Relaxed structures: Zn3In2Ge3N8

One point defect at a time was put into Zn3In2Ge3N8: N vacancy (next to 3 Ge and 1 In); Zn-on-Ge antisite (site 1 of 2); In vacancy (site 2 of 2). The perfect cell has 32 atoms. Its lattice was held, and the atoms relaxed.

A neutral N vacancy (next to 3 Ge and 1 In) in Zn3In2Ge3N8 (Cmm2), 32-atom cell, relaxed in r2SCAN:
31
Lattice="0 6.5135 0 -6.5955 0 0 3.2977 3.2568 9.3758" pbc="T T T"
In -3.298 3.314 0.043
Zn -3.298 0.048 0.14
Zn 0 3.267 0.062
In 0 6.522 0.118
N -3.298 1.637 1.229
N 0 1.724 1.241
N 0 4.803 1.248
N -3.298 4.978 1.24
Zn -4.939 1.686 2.291
Zn -1.656 1.686 2.291
Zn -4.943 4.777 2.295
Zn -1.653 4.777 2.295
N -4.803 6.503 3.593
N -1.793 6.503 3.593
N -5.054 3.244 3.722
N -1.541 3.244 3.722
Ge -3.298 6.164 4.451
In 0 6.547 4.613
Ge 0 3.262 4.677
In -3.298 2.844 4.84
N -3.298 4.944 5.934
N 0 8.298 5.949
N 0 4.804 5.953
Ge -1.664 8.25 6.925
Ge 1.664 8.25 6.925
Ge -1.642 4.932 7.032
Ge 1.642 4.932 7.032
N -1.662 6.586 7.916
N 1.662 6.586 7.916
N -1.611 3.334 8.011
N 1.611 3.334 8.011

A neutral N vacancy (next to 3 Ge and 1 In) in Zn3In2Ge3N8 (Cmm2), 32-atom cell, relaxed in PBEsol:
31
Lattice="0 6.517 0 -6.5886 0 0 3.2943 3.2585 9.336" pbc="T T T"
In -3.294 3.313 0.049
Zn 0 3.267 0.049
Zn -3.294 0.044 0.124
In 0 6.521 0.121
N -3.294 1.627 1.224
N 0 1.729 1.234
N 0 4.797 1.249
N -3.294 4.986 1.236
Zn -4.936 1.678 2.284
Zn -1.653 1.678 2.284
Zn -4.934 4.787 2.292
Zn -1.654 4.787 2.292
N -4.806 6.502 3.551
N -1.783 6.502 3.551
N -5.048 3.245 3.682
N -1.54 3.245 3.682
Ge -3.294 6.234 4.454
In 0 6.547 4.593
Ge 0 3.26 4.654
In -3.294 2.88 4.802
N 0 4.804 5.927
N -3.294 4.948 5.904
N 0 8.294 5.923
Ge -1.678 8.247 6.897
Ge 1.678 8.247 6.897
Ge -1.643 4.931 7.011
Ge 1.643 4.931 7.011
N -1.669 6.585 7.906
N 1.669 6.585 7.906
N -1.603 3.328 7.995
N 1.603 3.328 7.995

A neutral Zn-on-Ge antisite (site 1 of 2) in Zn3In2Ge3N8 (Cmm2), 32-atom cell, relaxed in r2SCAN:
32
Lattice="0 6.5135 0 -6.5955 0 0 3.2977 3.2568 9.3758" pbc="T T T"
Zn -6.559 3.279 0.016
In -3.325 3.256 0.023
In -6.568 6.514 0.023
Zn -3.334 6.491 0.016
N -3.286 1.544 1.212
N -0.012 1.713 1.212
N -0.021 4.823 1.257
N -3.277 4.947 1.257
Zn -4.947 1.628 2.331
Zn -1.649 1.628 2.353
Zn -4.947 4.885 2.357
Zn -1.649 4.885 2.38
N -5.094 3.224 3.596
N -1.452 3.247 3.643
N -4.799 6.546 3.596
N -1.845 6.524 3.643
In -3.278 3.28 4.622
In -0.02 6.491 4.622
Ge 0.039 3.269 4.692
Ge -3.337 6.502 4.692
N 0.097 4.746 5.887
N -3.395 5.024 5.887
N -3.308 8.034 5.949
N 0.01 8.25 5.949
Ge 1.649 4.885 6.935
Zn -1.649 4.885 7.027
Ge 1.649 8.142 7
Ge -1.649 8.142 7.094
N 1.661 3.259 7.95
N 1.637 6.511 7.95
N -1.607 3.172 8.045
N -1.691 6.599 8.045

A neutral Zn-on-Ge antisite (site 1 of 2) in Zn3In2Ge3N8 (Cmm2), 32-atom cell, relaxed in PBEsol:
32
Lattice="0 6.517 0 -6.5886 0 0 3.2943 3.2585 9.336" pbc="T T T"
Zn -6.559 3.281 0.014
In -3.326 3.258 0.032
In -6.557 6.517 0.032
Zn -3.323 6.495 0.014
N -3.282 1.54 1.209
N -0.012 1.718 1.209
N -0.021 4.82 1.253
N -3.274 4.955 1.253
Zn -4.941 1.629 2.316
Zn -1.647 1.629 2.338
Zn -4.941 4.888 2.343
Zn -1.647 4.888 2.367
N -5.084 3.227 3.564
N -1.459 3.248 3.61
N -4.799 6.548 3.564
N -1.835 6.528 3.61
In -3.277 3.281 4.603
In -0.018 6.494 4.603
Ge 0.037 3.271 4.665
Ge -3.331 6.505 4.665
N 0.088 4.752 5.865
N -3.382 5.024 5.865
N -3.303 8.04 5.922
N 0.009 8.253 5.922
Ge 1.647 4.888 6.914
Zn -1.647 4.888 6.999
Ge 1.647 8.146 6.977
Ge -1.647 8.146 7.069
N 1.652 3.261 7.935
N 1.642 6.514 7.935
N -1.599 3.182 8.018
N -1.695 6.593 8.018

A neutral In vacancy (site 2 of 2) in Zn3In2Ge3N8 (Cmm2), 32-atom cell, relaxed in r2SCAN:
{"group": "Imm2", "cell": {"a": 6.514, "b": 6.595, "c": 18.752}, "sites": [["Ge", "2b", 0, 0.5, 0.2513], ["Ge", "2b", 0, 0.5, 0.7522], ["Ge", "8e", 0.2482, 0.2405, 0.871], ["In", "2a", 0, 0, 0.0048], ["In", "2a", 0, 0, 0.2432], ["In", "2a", 0, 0, 0.5012], ["N", "4c", 0.2313, 0.5, 0.3164], ["N", "4c", 0.2332, 0.5, 0.8177], ["N", "4c", 0.2384, 0.5, 0.5679], ["N", "4c", 0.2391, 0.5, 0.0652], ["N", "4d", 0, 0.249, 0.9242], ["N", "4d", 0, 0.2499, 0.4238], ["N", "4d", 0, 0.2779, 0.1935], ["N", "4d", 0, 0.2892, 0.6913], ["Zn", "2b", 0, 0.5, 0.0021], ["Zn", "2b", 0, 0.5, 0.5034], ["Zn", "8e", 0.2412, 0.2426, 0.6285]]}

A neutral In vacancy (site 2 of 2) in Zn3In2Ge3N8 (Cmm2), 32-atom cell, relaxed in PBEsol:
{"group": "Imm2", "cell": {"a": 6.517, "b": 6.589, "c": 18.672}, "sites": [["Ge", "2a", 0, 0, 0.2511], ["Ge", "2a", 0, 0, 0.7512], ["Ge", "8e", 0.2482, 0.2595, 0.8713], ["In", "2b", 0, 0.5, 0.0053], ["In", "2b", 0, 0.5, 0.2434], ["In", "2b", 0, 0.5, 0.5017], ["N", "4c", 0.2329, 0, 0.3159], ["N", "4c", 0.2335, 0, 0.8175], ["N", "4c", 0.2372, 0, 0.5682], ["N", "4c", 0.238, 0, 0.0653], ["N", "4d", 0, 0.2141, 0.6908], ["N", "4d", 0, 0.2229, 0.1925], ["N", "4d", 0, 0.2489, 0.4248], ["N", "4d", 0, 0.25, 0.9252], ["Zn", "2a", 0, 0, 0.0017], ["Zn", "2a", 0, 0, 0.5028], ["Zn", "8e", 0.2409, 0.2575, 0.6285]]}
